Crystal record: HoNiP (I41md)

The starting structure is that of CaPtAs (I41md), with Ca replaced by Ho, Pt replaced by Ni, and As replaced by P.

Method
VASP relaxed the atoms and the lattice in PBE, with PBE PAW potentials (P, Ni_pv, Ho_3), a 520 eV cutoff, Gaussian smearing of 0.1 eV and 7×7×7 k-points along the computed cell's own vectors. The spins are collinear and spin–orbit coupling is left out, so no moment has an orbital part. An atom's moment is the part within a sphere round it, so the atoms' moments needn't add up to the cell's.

Computing times, on virtual CPUs of a shared server
Method | k-points | Work | Runs | Total CPU time
PBE (VASP) | 7×7×7 | 1 cell of 18 atoms, relaxed | 4 | 8.7 h
A total includes any relaxation, mostly from another method's geometry, and further runs for band edges, spin states, other properties or references, whose cells and meshes can differ.

The 4f electrons of Ho are frozen in the core, as in Ho³⁺, so no computed moment includes theirs. By Hund's rules the free ion has 10 μB, from spin and orbit together, and a crystal's field can lower that. The PBE formation energy is against the pure elements, each relaxed by the same method, and has no fitted corrections. In a test on known compounds, such values lay typically 0.05 eV per atom from measured enthalpies, and over 0.18 in one case of ten. It doesn't show whether the crystal is stable against other compounds.

Results
Net spin moment of the 18-atom cell, without the 4f electrons of Ho: PBE gives 0.00 μB
Formation energy: PBE gives −1.231 eV/atom
Volume: PBE gives 16.73 Å³ per atom

In PBE the state given has no atom with a moment of 0.1 μB or more, and no gap or one of under 0.1 eV. Its spins started with sizes of 1.5 μB on Ni. The crystal was first relaxed from a start with parallel spins, and two other patterns of signs were then tried at that geometry. Both ended with much the same moments as the first. An order that wasn't tried may lie lower. The relaxation kept the symmetry of the atoms and their starting spins. Any distortions of under 0.02 Å were then averaged out.

Structure
The crystal is tetragonal, I41md (No. 109), with a = 3.865 Å, c = 40.308 Å. These and the sites are of the conventional cell, and the computed one has 18 atoms.

Element | Site | Position | Spin moment in PBE, without the 4f electrons of Ho (μB)
P | 4a | 0, 0, 0.4435 | 0.00
P | 4a | 0, 0, 0.2775 | 0.00
P | 4a | 0, 0, 0.1101 | 0.00
Ni | 4a | 0, 0, 0.3882 | 0.00
Ni | 4a | 0, 0, 0.2218 | 0.00
Ni | 4a | 0, 0, 0.0544 | 0.00
Ho | 4a | 0, 0, 0.7498 | 0.00
Ho | 4a | 0, 0, 0.9157 | 0.00
Ho | 4a | 0, 0, 0.5830 | 0.00